Relaxed structures: CoSb2Te4

Biaxial strain was applied to a sheet of CoSb2Te4 in its plane. Positive strain is tensile. Only the atoms relaxed in the strained cells.

A sheet of CoSb2Te4, spin-polarized, relaxed in PBE (VASP):
7
Lattice="4.1159 0 0 -2.058 3.5645 0 0 0 23.6019" pbc="T T F"
Te 0 0 6.573
Sb 2.058 1.188 8.347
Te 0 2.376 10.536
Co 0 0 11.801
Te 2.058 1.188 13.066
Sb 0 2.376 15.255
Te 0 0 17.029

A sheet of CoSb2Te4, -1.5% biaxial strain in its plane, spin-polarized, relaxed in PBE (VASP):
7
Lattice="4.0543 0 0 -2.0272 3.5111 0 0 0 23.6019" pbc="T T F"
Te 0 0 6.491
Sb 2.027 1.17 8.294
Te 0 2.341 10.521
Co 0 0 11.801
Te 2.027 1.17 13.081
Sb 0 2.341 15.308
Te 0 0 17.111

A sheet of CoSb2Te4, -0.75% biaxial strain in its plane, spin-polarized, relaxed in PBE (VASP):
7
Lattice="4.0852 0 0 -2.0426 3.5379 0 0 0 23.6019" pbc="T T F"
Te 0 0 6.533
Sb 2.043 1.179 8.322
Te 0 2.359 10.528
Co 0 0 11.801
Te 2.043 1.179 13.074
Sb 0 2.359 15.28
Te 0 0 17.069

A sheet of CoSb2Te4, +0.75% biaxial strain in its plane, spin-polarized, relaxed in PBE (VASP):
7
Lattice="4.1469 0 0 -2.0735 3.5914 0 0 0 23.6019" pbc="T T F"
Te 0 0 6.613
Sb 2.073 1.197 8.372
Te 0 2.394 10.543
Co 0 0 11.801
Te 2.073 1.197 13.059
Sb 0 2.394 15.23
Te 0 0 16.989

A sheet of CoSb2Te4, +1.5% biaxial strain in its plane, spin-polarized, relaxed in PBE (VASP):
7
Lattice="4.1778 0 0 -2.0889 3.6181 0 0 0 23.6019" pbc="T T F"
Te 0 0 6.652
Sb 2.089 1.206 8.397
Te 0 2.412 10.551
Co 0 0 11.801
Te 2.089 1.206 13.051
Sb 0 2.412 15.205
Te 0 0 16.95
